Relaxed structures: Pb4SnSe3Te2

In Pb4SnSe3Te2, every Sn atom was replaced by Mg, Zn, Ge or Cd. Each began in the structure of Pb4SnSe3Te2, and the atoms and the lattice relaxed within its symmetry.

Pb4SnSe3Te2 (R-3m), relaxed in PBEsol:
{"group": "R-3m", "cell": {"a": 4.388, "c": 53.734}, "sites": [["Pb", "6c", 0, 0, 0.1985], ["Pb", "6c", 0, 0, 0.3955], ["Se", "3b", 0, 0, 0.5], ["Se", "6c", 0, 0, 0.3032], ["Sn", "3a", 0, 0, 0], ["Te", "6c", 0, 0, 0.0985]]}

Pb4SnSe3Te2 (R-3m), relaxed in r2SCAN:
{"group": "R-3m", "cell": {"a": 4.447, "c": 54.429}, "sites": [["Pb", "6c", 0, 0, 0.1986], ["Pb", "6c", 0, 0, 0.3956], ["Se", "3b", 0, 0, 0.5], ["Se", "6c", 0, 0, 0.3031], ["Sn", "3a", 0, 0, 0], ["Te", "6c", 0, 0, 0.0985]]}

Pb4SnSe3Te2 (R-3m), relaxed in r2SCAN+rVV10:
{"group": "R-3m", "cell": {"a": 4.419, "c": 54.075}, "sites": [["Pb", "6c", 0, 0, 0.1985], ["Pb", "6c", 0, 0, 0.3956], ["Se", "3b", 0, 0, 0.5], ["Se", "6c", 0, 0, 0.3031], ["Sn", "3a", 0, 0, 0], ["Te", "6c", 0, 0, 0.0985]]}

Pb4SnSe3Te2 (R-3m), relaxed in PBE0:
{"group": "R-3m", "cell": {"a": 4.44, "c": 54.409}, "sites": [["Pb", "6c", 0, 0, 0.1986], ["Pb", "6c", 0, 0, 0.3958], ["Se", "3b", 0, 0, 0.5], ["Se", "6c", 0, 0, 0.3029], ["Sn", "3a", 0, 0, 0], ["Te", "6c", 0, 0, 0.0986]]}

Pb4MgSe3Te2 (R-3m), relaxed in PBEsol:
{"group": "R-3m", "cell": {"a": 4.318, "c": 53.31}, "sites": [["Mg", "3a", 0, 0, 0], ["Pb", "6c", 0, 0, 0.1994], ["Pb", "6c", 0, 0, 0.3931], ["Se", "3b", 0, 0, 0.5], ["Se", "6c", 0, 0, 0.3073], ["Te", "6c", 0, 0, 0.0969]]}

Pb4MgSe3Te2 (R-3m), relaxed in r2SCAN:
{"group": "R-3m", "cell": {"a": 4.361, "c": 54.118}, "sites": [["Mg", "3a", 0, 0, 0], ["Pb", "6c", 0, 0, 0.1995], ["Pb", "6c", 0, 0, 0.3932], ["Se", "3b", 0, 0, 0.5], ["Se", "6c", 0, 0, 0.3073], ["Te", "6c", 0, 0, 0.0969]]}

Pb4MgSe3Te2 (R-3m), relaxed in r2SCAN+rVV10:
{"group": "R-3m", "cell": {"a": 4.335, "c": 53.818}, "sites": [["Mg", "3a", 0, 0, 0], ["Pb", "6c", 0, 0, 0.1994], ["Pb", "6c", 0, 0, 0.3932], ["Se", "3b", 0, 0, 0.5], ["Se", "6c", 0, 0, 0.3073], ["Te", "6c", 0, 0, 0.0969]]}

Pb4MgSe3Te2 (R-3m), relaxed in PBE0:
{"group": "R-3m", "cell": {"a": 4.356, "c": 53.964}, "sites": [["Mg", "3a", 0, 0, 0], ["Pb", "6c", 0, 0, 0.1995], ["Pb", "6c", 0, 0, 0.3931], ["Se", "3b", 0, 0, 0.5], ["Se", "6c", 0, 0, 0.3073], ["Te", "6c", 0, 0, 0.0968]]}

Pb4ZnSe3Te2 (R-3m), unstable to distortion according to a learned potential, relaxed in PBEsol:
{"group": "R-3m", "cell": {"a": 4.289, "c": 52.8}, "sites": [["Pb", "6c", 0, 0, 0.2], ["Pb", "6c", 0, 0, 0.3915], ["Se", "3b", 0, 0, 0.5], ["Se", "6c", 0, 0, 0.309], ["Te", "6c", 0, 0, 0.0958], ["Zn", "3a", 0, 0, 0]]}

Pb4ZnSe3Te2 (R-3m), unstable to distortion according to a learned potential, relaxed in r2SCAN:
{"group": "R-3m", "cell": {"a": 4.338, "c": 53.643}, "sites": [["Pb", "6c", 0, 0, 0.2], ["Pb", "6c", 0, 0, 0.3917], ["Se", "3b", 0, 0, 0.5], ["Se", "6c", 0, 0, 0.3086], ["Te", "6c", 0, 0, 0.0959], ["Zn", "3a", 0, 0, 0]]}

Pb4ZnSe3Te2 (R-3m), unstable to distortion according to a learned potential, relaxed in r2SCAN+rVV10:
{"group": "R-3m", "cell": {"a": 4.31, "c": 53.32}, "sites": [["Pb", "6c", 0, 0, 0.2], ["Pb", "6c", 0, 0, 0.3917], ["Se", "3b", 0, 0, 0.5], ["Se", "6c", 0, 0, 0.3087], ["Te", "6c", 0, 0, 0.0959], ["Zn", "3a", 0, 0, 0]]}

Pb4ZnSe3Te2 (R-3m), unstable to distortion according to a learned potential, relaxed in PBE0:
{"group": "R-3m", "cell": {"a": 4.335, "c": 53.54}, "sites": [["Pb", "6c", 0, 0, 0.1999], ["Pb", "6c", 0, 0, 0.3919], ["Se", "3b", 0, 0, 0.5], ["Se", "6c", 0, 0, 0.3086], ["Te", "6c", 0, 0, 0.0959], ["Zn", "3a", 0, 0, 0]]}

Pb4GeSe3Te2 (R-3m), unstable to distortion according to a learned potential, relaxed in PBEsol:
{"group": "R-3m", "cell": {"a": 4.325, "c": 53.305}, "sites": [["Ge", "3a", 0, 0, 0], ["Pb", "6c", 0, 0, 0.1994], ["Pb", "6c", 0, 0, 0.3929], ["Se", "3b", 0, 0, 0.5], ["Se", "6c", 0, 0, 0.3066], ["Te", "6c", 0, 0, 0.0968]]}

Pb4GeSe3Te2 (R-3m), unstable to distortion according to a learned potential, relaxed in r2SCAN:
{"group": "R-3m", "cell": {"a": 4.385, "c": 53.972}, "sites": [["Ge", "3a", 0, 0, 0], ["Pb", "6c", 0, 0, 0.1994], ["Pb", "6c", 0, 0, 0.3931], ["Se", "3b", 0, 0, 0.5], ["Se", "6c", 0, 0, 0.3062], ["Te", "6c", 0, 0, 0.0969]]}

Pb4GeSe3Te2 (R-3m), unstable to distortion according to a learned potential, relaxed in r2SCAN+rVV10:
{"group": "R-3m", "cell": {"a": 4.358, "c": 53.64}, "sites": [["Ge", "3a", 0, 0, 0], ["Pb", "6c", 0, 0, 0.1994], ["Pb", "6c", 0, 0, 0.3931], ["Se", "3b", 0, 0, 0.5], ["Se", "6c", 0, 0, 0.3063], ["Te", "6c", 0, 0, 0.0969]]}

Pb4GeSe3Te2 (R-3m), unstable to distortion according to a learned potential, relaxed in PBE0:
{"group": "R-3m", "cell": {"a": 4.377, "c": 53.935}, "sites": [["Ge", "3a", 0, 0, 0], ["Pb", "6c", 0, 0, 0.1994], ["Pb", "6c", 0, 0, 0.3933], ["Se", "3b", 0, 0, 0.5], ["Se", "6c", 0, 0, 0.3062], ["Te", "6c", 0, 0, 0.097]]}

Pb4CdSe3Te2 (R-3m), relaxed in PBEsol:
{"group": "R-3m", "cell": {"a": 4.346, "c": 53.08}, "sites": [["Cd", "3a", 0, 0, 0], ["Pb", "6c", 0, 0, 0.1994], ["Pb", "6c", 0, 0, 0.3934], ["Se", "3b", 0, 0, 0.5], ["Se", "6c", 0, 0, 0.3063], ["Te", "6c", 0, 0, 0.0971]]}

Pb4CdSe3Te2 (R-3m), relaxed in r2SCAN:
{"group": "R-3m", "cell": {"a": 4.397, "c": 53.877}, "sites": [["Cd", "3a", 0, 0, 0], ["Pb", "6c", 0, 0, 0.1993], ["Pb", "6c", 0, 0, 0.3936], ["Se", "3b", 0, 0, 0.5], ["Se", "6c", 0, 0, 0.3061], ["Te", "6c", 0, 0, 0.0972]]}

Pb4CdSe3Te2 (R-3m), relaxed in r2SCAN+rVV10:
{"group": "R-3m", "cell": {"a": 4.371, "c": 53.517}, "sites": [["Cd", "3a", 0, 0, 0], ["Pb", "6c", 0, 0, 0.1993], ["Pb", "6c", 0, 0, 0.3935], ["Se", "3b", 0, 0, 0.5], ["Se", "6c", 0, 0, 0.3061], ["Te", "6c", 0, 0, 0.0971]]}

Pb4CdSe3Te2 (R-3m), relaxed in PBE0:
{"group": "R-3m", "cell": {"a": 4.391, "c": 53.8}, "sites": [["Cd", "3a", 0, 0, 0], ["Pb", "6c", 0, 0, 0.1993], ["Pb", "6c", 0, 0, 0.3936], ["Se", "3b", 0, 0, 0.5], ["Se", "6c", 0, 0, 0.306], ["Te", "6c", 0, 0, 0.0971]]}

Pb4GeSe3Te2 (R-3m), held on the lattice of Pb4SnSe3Te2, relaxed in HSE06:
{"group": "R-3m", "cell": {"a": 4.438, "c": 54.38}, "sites": [["Ge", "3a", 0, 0, 0], ["Pb", "6c", 0, 0, 0.1994], ["Pb", "6c", 0, 0, 0.3934], ["Se", "3b", 0, 0, 0.5], ["Se", "6c", 0, 0, 0.3061], ["Te", "6c", 0, 0, 0.097]]}

Pb4GeSe3Te2 (R-3m), held on the lattice of Pb4SnSe3Te2, relaxed in PBEsol:
{"group": "R-3m", "cell": {"a": 4.388, "c": 53.735}, "sites": [["Ge", "3a", 0, 0, 0], ["Pb", "6c", 0, 0, 0.1994], ["Pb", "6c", 0, 0, 0.393], ["Se", "3b", 0, 0, 0.5], ["Se", "6c", 0, 0, 0.3064], ["Te", "6c", 0, 0, 0.0969]]}

Pb4GeSe3Te2 (R-3m), held on the lattice of Pb4SnSe3Te2, relaxed in r2SCAN:
{"group": "R-3m", "cell": {"a": 4.447, "c": 54.434}, "sites": [["Ge", "3a", 0, 0, 0], ["Pb", "6c", 0, 0, 0.1994], ["Pb", "6c", 0, 0, 0.3933], ["Se", "3b", 0, 0, 0.5], ["Se", "6c", 0, 0, 0.3061], ["Te", "6c", 0, 0, 0.097]]}

Pb4GeSe3Te2 (R-3m), held on the lattice of Pb4SnSe3Te2, relaxed in r2SCAN+rVV10:
{"group": "R-3m", "cell": {"a": 4.42, "c": 54.074}, "sites": [["Ge", "3a", 0, 0, 0], ["Pb", "6c", 0, 0, 0.1994], ["Pb", "6c", 0, 0, 0.3932], ["Se", "3b", 0, 0, 0.5], ["Se", "6c", 0, 0, 0.3061], ["Te", "6c", 0, 0, 0.097]]}

Pb4GeSe3Te2 (R-3m), held on the lattice of Pb4SnSe3Te2, relaxed in PBE0:
{"group": "R-3m", "cell": {"a": 4.439, "c": 54.418}, "sites": [["Ge", "3a", 0, 0, 0], ["Pb", "6c", 0, 0, 0.1994], ["Pb", "6c", 0, 0, 0.3934], ["Se", "3b", 0, 0, 0.5], ["Se", "6c", 0, 0, 0.3061], ["Te", "6c", 0, 0, 0.0971]]}
